Relaxed structures: Cs2CrClBr5

Biaxial strain was applied to Cs2CrClBr5 in the (001) plane. Positive strain is tensile. The atoms and the rest of the lattice relaxed, so that the only stress is the imposed one.

Cs2CrClBr5 (I4mm), spin-polarized, relaxed in SOGGA (VASP):
{"group": "I4mm", "cell": {"a": 7.215, "c": 10.772}, "sites": [["Br", "2a", 0, 0, 0.4763], ["Br", "8c", 0.2396, 0.2396, 0.25], ["Cl", "2a", 0, 0, 0.0367], ["Cr", "2a", 0, 0, 0.248], ["Cs", "4b", 0, 0.5, 0.0004]]}

Cs2CrClBr5 (I4mm), -2.4% biaxial strain in the (001) plane, spin-polarized, relaxed in r2SCAN (VASP):
{"group": "I4mm", "cell": {"a": 7.053, "c": 11.745}, "sites": [["Br", "2a", 0, 0, 0.4627], ["Br", "8c", 0.2495, 0.2495, 0.2499], ["Cl", "2a", 0, 0, 0.0482], ["Cr", "2a", 0, 0, 0.2478], ["Cs", "4b", 0, 0.5, 0.0017]]}

Cs2CrClBr5 (I4mm), -2.4% biaxial strain in the (001) plane, spin-polarized, relaxed in PBEsol (Quantum ESPRESSO):
{"group": "I4mm", "cell": {"a": 7.06, "c": 11.166}, "sites": [["Br", "2a", 0, 0, 0.4699], ["Br", "8c", 0.2453, 0.2453, 0.2499], ["Cl", "2a", 0, 0, 0.0423], ["Cr", "2a", 0, 0, 0.248], ["Cs", "4b", 0, 0.5, 0.0009]]}

Cs2CrClBr5 (I4mm), -2.4% biaxial strain in the (001) plane, spin-polarized, relaxed in SOGGA (VASP):
{"group": "I4mm", "cell": {"a": 7.039, "c": 11.104}, "sites": [["Br", "2a", 0, 0, 0.4703], ["Br", "8c", 0.2452, 0.2452, 0.2499], ["Cl", "2a", 0, 0, 0.0419], ["Cr", "2a", 0, 0, 0.2481], ["Cs", "4b", 0, 0.5, 0.0008]]}

Cs2CrClBr5 (I4mm), -1.2% biaxial strain in the (001) plane, spin-polarized, relaxed in r2SCAN (VASP):
{"group": "I4mm", "cell": {"a": 7.139, "c": 11.611}, "sites": [["Br", "2a", 0, 0, 0.465], ["Br", "8c", 0.2469, 0.2469, 0.25], ["Cl", "2a", 0, 0, 0.0461], ["Cr", "2a", 0, 0, 0.2476], ["Cs", "4b", 0, 0.5, 0.0015]]}

Cs2CrClBr5 (I4mm), -1.2% biaxial strain in the (001) plane, spin-polarized, relaxed in PBEsol (Quantum ESPRESSO):
{"group": "I4mm", "cell": {"a": 7.147, "c": 10.999}, "sites": [["Br", "2a", 0, 0, 0.4729], ["Br", "8c", 0.2425, 0.2425, 0.2499], ["Cl", "2a", 0, 0, 0.0398], ["Cr", "2a", 0, 0, 0.248], ["Cs", "4b", 0, 0.5, 0.0006]]}

Cs2CrClBr5 (I4mm), -1.2% biaxial strain in the (001) plane, spin-polarized, relaxed in SOGGA (VASP):
{"group": "I4mm", "cell": {"a": 7.126, "c": 10.943}, "sites": [["Br", "2a", 0, 0, 0.4732], ["Br", "8c", 0.2424, 0.2424, 0.25], ["Cl", "2a", 0, 0, 0.0394], ["Cr", "2a", 0, 0, 0.2481], ["Cs", "4b", 0, 0.5, 0.0006]]}

Cs2CrClBr5 (I4mm), +1.2% biaxial strain in the (001) plane, spin-polarized, relaxed in r2SCAN (VASP):
{"group": "I4mm", "cell": {"a": 7.313, "c": 11.302}, "sites": [["Br", "2a", 0, 0, 0.4704], ["Br", "8c", 0.2413, 0.2413, 0.2504], ["Cl", "2a", 0, 0, 0.0407], ["Cr", "2a", 0, 0, 0.2466], ["Cs", "4b", 0, 0.5, 0.0012]]}

Cs2CrClBr5 (I4mm), +1.2% biaxial strain in the (001) plane, spin-polarized, relaxed in PBEsol (Quantum ESPRESSO):
{"group": "I4mm", "cell": {"a": 7.321, "c": 10.657}, "sites": [["Br", "2a", 0, 0, 0.4791], ["Br", "8c", 0.2371, 0.2371, 0.25], ["Cl", "2a", 0, 0, 0.0342], ["Cr", "2a", 0, 0, 0.2478], ["Cs", "4b", 0, 0.5, 0.0003]]}

Cs2CrClBr5 (I4mm), +1.2% biaxial strain in the (001) plane, spin-polarized, relaxed in SOGGA (VASP):
{"group": "I4mm", "cell": {"a": 7.299, "c": 10.612}, "sites": [["Br", "2a", 0, 0, 0.4793], ["Br", "8c", 0.237, 0.237, 0.25], ["Cl", "2a", 0, 0, 0.034], ["Cr", "2a", 0, 0, 0.2478], ["Cs", "4b", 0, 0.5, 0.0003]]}

Cs2CrClBr5 (I4mm), +2.4% biaxial strain in the (001) plane, spin-polarized, relaxed in r2SCAN (VASP):
{"group": "I4mm", "cell": {"a": 7.399, "c": 11.114}, "sites": [["Br", "2a", 0, 0, 0.4738], ["Br", "8c", 0.2386, 0.2386, 0.2507], ["Cl", "2a", 0, 0, 0.0371], ["Cr", "2a", 0, 0, 0.2458], ["Cs", "4b", 0, 0.5, 0.0012]]}

Cs2CrClBr5 (I4mm), +2.4% biaxial strain in the (001) plane, spin-polarized, relaxed in PBEsol (Quantum ESPRESSO):
{"group": "I4mm", "cell": {"a": 7.408, "c": 10.48}, "sites": [["Br", "2a", 0, 0, 0.4825], ["Br", "8c", 0.2346, 0.2346, 0.25], ["Cl", "2a", 0, 0, 0.0311], ["Cr", "2a", 0, 0, 0.2475], ["Cs", "4b", 0, 0.5, 0.0002]]}

Cs2CrClBr5 (I4mm), +2.4% biaxial strain in the (001) plane, spin-polarized, relaxed in SOGGA (VASP):
{"group": "I4mm", "cell": {"a": 7.386, "c": 10.441}, "sites": [["Br", "2a", 0, 0, 0.4825], ["Br", "8c", 0.2344, 0.2344, 0.2501], ["Cl", "2a", 0, 0, 0.0309], ["Cr", "2a", 0, 0, 0.2476], ["Cs", "4b", 0, 0.5, 0.0002]]}

Cs2CrClBr5 (I4mm), +2.4% biaxial strain in the (001) plane, other dimensions held, spin-polarized, relaxed in r2SCAN (VASP):
{"group": "I4mm", "cell": {"a": 7.399, "c": 11.47}, "sites": [["Br", "2a", 0, 0, 0.4676], ["Br", "8c", 0.2386, 0.2386, 0.2503], ["Cl", "2a", 0, 0, 0.0434], ["Cr", "2a", 0, 0, 0.2465], ["Cs", "4b", 0, 0.5, 0.0014]]}

Cs2CrClBr5 (I4mm), +2.4% biaxial strain in the (001) plane, other dimensions held, spin-polarized, relaxed in PBEsol (Quantum ESPRESSO):
{"group": "I4mm", "cell": {"a": 7.408, "c": 10.83}, "sites": [["Br", "2a", 0, 0, 0.4758], ["Br", "8c", 0.2345, 0.2345, 0.2499], ["Cl", "2a", 0, 0, 0.0376], ["Cr", "2a", 0, 0, 0.2478], ["Cs", "4b", 0, 0.5, 0.0004]]}

Cs2CrClBr5 (I4mm), +2.4% biaxial strain in the (001) plane, other dimensions held, spin-polarized, relaxed in SOGGA (VASP):
{"group": "I4mm", "cell": {"a": 7.386, "c": 10.779}, "sites": [["Br", "2a", 0, 0, 0.476], ["Br", "8c", 0.2344, 0.2344, 0.25], ["Cl", "2a", 0, 0, 0.0372], ["Cr", "2a", 0, 0, 0.2477], ["Cs", "4b", 0, 0.5, 0.0004]]}
